Crystal record: NbW3S8 (Pm)

NbW3S8 was derived from NbW3Te8 (Pm; itself made from WTe2 by substitution) by replacing Te by S.

How was it computed?
We optimised the atoms and lattice with plane-wave r2SCAN+D3(BJ) in VASP, keeping the symmetry.

Computing times, on virtual CPUs of a shared Intel Xeon server
Method | k-points | One run
r2SCAN+D3(BJ) (VASP) | 6×11×3 | not given
r2SCAN+D3(BJ) (GPAW) | 6×11×3 | 5.2 min on 8 CPUs
One run is the wall time to compute the 12-atom cell from scratch, at fixed geometry with those k-points, plus any analysis of its bands, orbitals and charges, which differs between methods.

A machine-learned potential finds that this structure, once disturbed, distorts and gains at least 12 meV per atom. The formation energy's elemental references include the S8 molecule. The density of states is a broadened average over interpolated bands, and can be 20% or more from the value at the Fermi level itself.

What does the calculation predict?
Property | r2SCAN+D3(BJ)
Formation energy (eV/atom) | −0.879
Volume per atom (Å³) | 18.53
Density of states within 0.4 eV of E_F (states/eV per atom) | 0.38

It has no band gap in r2SCAN+D3(BJ), and the states at the Fermi level are mainly W d and S p.

Where are the atoms?
The crystal is monoclinic (Pm). Its primitive cell in fractional coordinates:
a, b, c = 5.76, 3.25, 11.938 Å; α, β, γ = 90°, 95.79°, 90°
Nb 0.0355 0.5 0.5106
S 0.1472 0.5 0.8992
S 0.7979 0 0.3915
S 0.3123 0.5 0.3676
S 0.6329 0 0.8643
S 0.1945 0 0.6496
S 0.8738 0.5 0.15
S 0.3598 0 0.1152
S 0.6831 0.5 0.6228
W 0.9508 0 0.0122
W 0.5558 0.5 0.002
W 0.4563 0 0.5056